Computed properties of ZrHf2AlC2 (P-6m2)

This crystal was built from ZrTi2AlC2 (P-6m2; itself made from Ti3AlC2 by substitution) by replacing Ti by Hf.

How was it computed?
Structure relaxed by r2SCAN in the program VASP. Relaxed separately: PBEsol (ABINIT), the machine-learned potential PET-OMAD-S and LDA (GPAW).

Computing times, on virtual CPUs of a shared Intel Xeon server
Method | k-points | One run
r2SCAN (VASP) | 11×11×2 | not given
r2SCAN (GPAW) | 11×11×2 | 3.1 min on 8 CPUs
PBEsol (ABINIT) | 11×11×2 | not given
LDA (GPAW) | 11×11×2 | 4.2 min on 2 CPUs
rSCAN (VASP) | 11×11×2 | not given
PET-OMAD-S | n/a | under 1 s on 1 CPU
One run is the wall time to compute the 12-atom cell from scratch, at fixed geometry with those k-points, plus any analysis of its bands, orbitals and charges, which differs between methods.

The formation energy's elemental references include diamond-cubic C. The density of states is a broadened average over interpolated bands, and can be 20% or more from the value at the Fermi level itself.

Where are the atoms?
Hexagonal, P-6m2 (No. 187), with a = 3.295 Å, c = 19.727 Å
C 2h (1/3, 2/3, 0.1777), 2i (2/3, 1/3, 0.3171)
Al 1b (0, 0, 1/2), 1a (0, 0, 0)
Hf 2i (2/3, 1/3, 0.1187), 2g (0, 0, 0.2482)
Zr 2h (1/3, 2/3, 0.3789)

What does the calculation predict?
Property | Method and value
Formation energy (eV/atom) | r2SCAN gives −0.945, PBEsol gives −0.847, PET-OMAD-S gives −0.832, LDA gives −0.850
Volume per atom (Å³) | r2SCAN gives 15.45, PBEsol gives 15.22, PET-OMAD-S gives 15.22, LDA gives 14.89
Bulk modulus (GPa) | PET-OMAD-S gives 142
Density of states within 0.4 eV of E_F (states/eV per atom) | r2SCAN gives 0.25, PBEsol gives 0.28, LDA gives 0.29

It has no band gap in r2SCAN, and the states at the Fermi level are mainly Hf d and Zr d.

What is known of its stability?
At 0 K, PET-OMAD-S finds no imaginary vibration in a supercell of 48 atoms.